Ba3MnBi2O9 (P-3m1)

The starting structure is a calculated one from the Open Quantum Materials Database.

r2SCAN: meta-GGA DFT (our DFT code), gave the structure
HSE06: hybrid DFT (our DFT code), relaxed for itself
PBEsol: plane-wave DFT (our DFT code), relaxed for itself

Computing times, on virtual CPUs of a shared AMD EPYC server
Method | k-points | One run
r2SCAN (our DFT code) | 6×6×4 | 94 s on 1 CPU
r2SCAN (VASP) | 6×6×4 | not given
PBEsol (our DFT code) | 6×6×4 | 63 s on 1 CPU
r2SCAN (our DFT code, second run) | 6×6×4 | 76 s on 1 CPU
TM (VASP) | 6×6×4 | not given
HSE06 (our DFT code) | 6×6×4 | 58 s on 8 CPUs
HSEsol (our DFT code) | 6×6×4 | 65 s on 8 CPUs
PBEsol+DMFT (w2dynamics) | 6×6×4 | not given
One run is the wall time to compute the 15-atom cell from scratch, at fixed geometry with those k-points, plus any analysis of its bands, orbitals and charges, which differs between methods. DMFT's k-points and times are for primitive cells, which can have fewer atoms, and one run covers its bands and all the iterations of its loop.

The formation energy's elemental references include antiferromagnetic fcc Mn. HSE06 tends to make a metal's bands too wide and its moments too large, so a GGA is often nearer to measurement. The density of states is a broadened average over interpolated bands, and can be 20% or more from the value at the Fermi level itself. The spins were started parallel, and another order may lie lower.

data_Ba3MnBi2O9
_symmetry_space_group_name_H-M 'P-3m1'
_symmetry_Int_Tables_number 164
_cell_length_a 5.927
_cell_length_b 5.927
_cell_length_c 7.29
_cell_angle_alpha 90
_cell_angle_beta 90
_cell_angle_gamma 120
loop_
_atom_site_label
_atom_site_fract_x
_atom_site_fract_y
_atom_site_fract_z
O1 0 0.5 0
O2 0.3108 0.1554 0.3458
Mn1 0 0 0.5
Ba1 0 0 0
Ba2 0.3333 0.6667 0.3387
Bi1 0.6667 0.3333 0.1807

Property | Method and value
Formation energy (eV/atom) | r2SCAN gives −2.151, HSE06 gives −1.889, PBEsol gives −2.005
Spin moment per atom (μB) | r2SCAN gives 0.22, HSE06 gives 0.22, PBEsol gives 0.21
Volume per atom (Å³) | r2SCAN gives 14.79, HSE06 gives 14.67, PBEsol gives 14.57
Bulk modulus (GPa) | PBEsol gives 134
Density of states within 0.4 eV of E_F (states/eV per atom) | r2SCAN gives 0.09, HSE06 gives 0.07, PBEsol gives 0.12

It has no band gap in r2SCAN. It has none in HSE06 or HSEsol either. Dynamical mean-field theory (PBEsol+DMFT in w2dynamics; U = 6.8 eV and J = 0.76 eV on Mn d; a static U of 8 eV on O p) describes the paramagnet at 600 K. Such results depend on U and J, and some true Mott insulators stay metals. The paramagnet is a bad metal, in which d electrons of Mn scatter too strongly to form quasiparticles, so it has no mass enhancement. It has unscreened d moments of up to 3.3 μB.

At 0 K, PBEsol finds it unstable, with imaginary vibration at the zone centre (down to 274i cm⁻¹).